Tetragonal HfV4N5 from first principles

HfV4N5 was modelled from HfZr4N5 (I4/m; itself made from ZrN by substitution) by replacing Zr by V.

VASP relaxed the cell in r2SCAN, with PBE PAW potentials (N, V_sv, Hf_pv), a 520 eV cutoff, Gaussian smearing of 0.1 eV. A copy was also relaxed with PBEsol (VASP), the machine-learned potential PET-OMat-S and LAK (VASP).

Computing times, on virtual CPUs of a shared Intel Xeon server
Method | k-points | One run
r2SCAN (VASP) | 8×8×8 | not given
r2SCAN (GPAW) | 8×8×8 | 8 min on 8 CPUs
PBEsol (VASP) | 8×8×8 | not given
LAK (VASP) | 8×8×8 | not given
PET-OMat-S | n/a | under 1 s on 1 CPU
One run is the wall time to compute the 10-atom cell from scratch, at fixed geometry with those k-points, plus any analysis of its bands, orbitals and charges, which differs between methods.

The density of states is a broadened average over interpolated bands, and can be 20% or more from the value at the Fermi level itself.

The crystal is tetragonal (I4/m). Its primitive cell in fractional coordinates:
a, b, c = 5.197, 5.197, 5.197 Å; α, β, γ = 99.14°, 99.14°, 133.02°
N 0 0 0
N 0.3883 0.2005 0.5888
N 0.7995 0.3883 0.1878
N 0.2005 0.6117 0.8122
N 0.6117 0.7995 0.4112
V 0.9151 0.6732 0.5883
V 0.3268 0.9151 0.2419
V 0.6732 0.0849 0.7581
V 0.0849 0.3268 0.4117
Hf 0.5 0.5 0

At 0 K, PET-OMat-S finds a vibration that is very soft or unstable.

Formation energy (eV/atom): r2SCAN gives −1.379, PBEsol gives −1.360, PET-OMat-S gives −1.212, LAK gives −1.268
Volume per atom (Å³): r2SCAN gives 9.41, PBEsol gives 9.20, PET-OMat-S gives 9.57, LAK gives 9.68
Bulk modulus (GPa): PET-OMat-S gives 253
Density of states at E_F (states/eV per atom): r2SCAN gives 0.49, PBEsol gives 0.53, LAK gives 0.50

It has no band gap in r2SCAN, and the states at the Fermi level are mainly V d.